Trigonal HgSnCTe from first principles

HgSnCTe was derived from HgSnCSe (R3m; itself made from AlAs by substitution) by replacing Se by Te.

GPAW relaxed the cell in PBEsol, with GPAW's PBE PAW data sets, plane waves to 550 eV, Gaussian smearing of 0.1 eV. A copy was also relaxed with the machine-learned potential MACE-MPA-0.

Computing times, on virtual CPUs of a shared server
Method | k-points | One run
PBEsol (GPAW) | 12×12×12 | 4.9 min on 8 CPUs
MACE-MPA-0 | n/a | under 1 s on 1 CPU
One run is the wall time to compute the 4-atom cell from scratch, at fixed geometry with those k-points, plus any analysis of its bands, orbitals and charges, which differs between methods.

A machine-learned potential finds that this structure, once disturbed, distorts and gains at least 43 meV per atom. The density of states is a broadened average over interpolated bands, and can be 20% or more from the value at the Fermi level itself. The formation energy's elemental references include diamond-cubic C. The Fermi velocity is from interpolated bands, which at times puts it 10 to 20% too low.

The crystal is trigonal (R3m). Its primitive cell in fractional coordinates:
a, b, c = 3.753, 3.753, 7.874 Å; α, β, γ = 103.79°, 90°, 120°
C 0.3747 0.7494 0.1241
Te 0.8881 0.7761 0.6642
Sn 0.0163 0.0326 0.0489
Hg 0.471 0.9419 0.4129

At 0 K, MACE-MPA-0 finds almost no stiffness against one strain. In PBEsol it is unstable against its elements.

Property | Method and value
Formation energy (eV/atom) | PBEsol gives 0.640, MACE-MPA-0 gives 0.620
Volume per atom (Å³) | PBEsol gives 23.08, MACE-MPA-0 gives 23.73
Density of states at E_F (states/eV per atom) | PBEsol gives 0.42
Mean Fermi velocity (10⁵ m/s) | PBEsol gives 5.0

It has no band gap in PBEsol. Local-orbital PW91 in the program SIESTA disagrees on the mean Fermi velocity, giving 3.7 × 10⁵ m/s.